Relaxed structures: In2CO

Films of In2CO with (11-20) faces were cut to different thicknesses. Each has the bulk's composition, and bare surfaces. The in-plane lattice was held at the bulk's, and all atoms relaxed.

The (11-20) surface of In2CO (P3m1), 3.7 Å film, relaxed in PBE:
8
Lattice="5.7492 0 0 0 6.4116 0 0 0 14.8507" pbc="T T F"
C 3.501 5.07 6.091
In 5.578 5.075 6.591
O 0.871 0.274 7.41
In 2.986 0.267 7.418
O 0.871 3.48 7.441
In 2.986 3.473 7.432
In 5.578 1.869 8.259
C 3.501 1.864 8.76

The (11-20) surface of In2CO (P3m1), 5.6 Å film, relaxed in PBE:
12
Lattice="5.7492 0 0 0 6.4116 0 0 0 16.7014" pbc="T T F"
C 3.471 5.414 6.295
In 5.61 5.194 6.586
In 2.963 3.346 6.714
O 0.823 3.303 6.778
C 3.574 2.011 8.351
In 0.008 2.074 8.351
In 3.004 6.317 8.351
O 0.738 6.378 8.351
O 0.823 3.303 9.924
In 2.963 3.346 9.988
In 5.61 5.194 10.115
C 3.471 5.414 10.406

The (11-20) surface of In2CO (P3m1), 7.4 Å film, relaxed in PBE:
16
Lattice="5.7492 0 0 0 6.4116 0 0 0 18.5522" pbc="T T F"
C 3.46 5.396 6.222
In 5.583 5.214 6.583
In 2.99 3.376 6.834
O 0.845 3.388 6.988
In 2.998 6.332 8.226
O 0.728 6.385 8.302
C 3.543 2.026 8.421
In 5.724 2.078 8.405
C 3.543 5.232 10.132
In 5.724 5.284 10.148
O 0.728 3.179 10.25
In 2.998 3.126 10.326
O 0.845 0.182 11.564
In 2.99 0.17 11.718
In 5.583 2.008 11.97
C 3.46 2.19 12.33
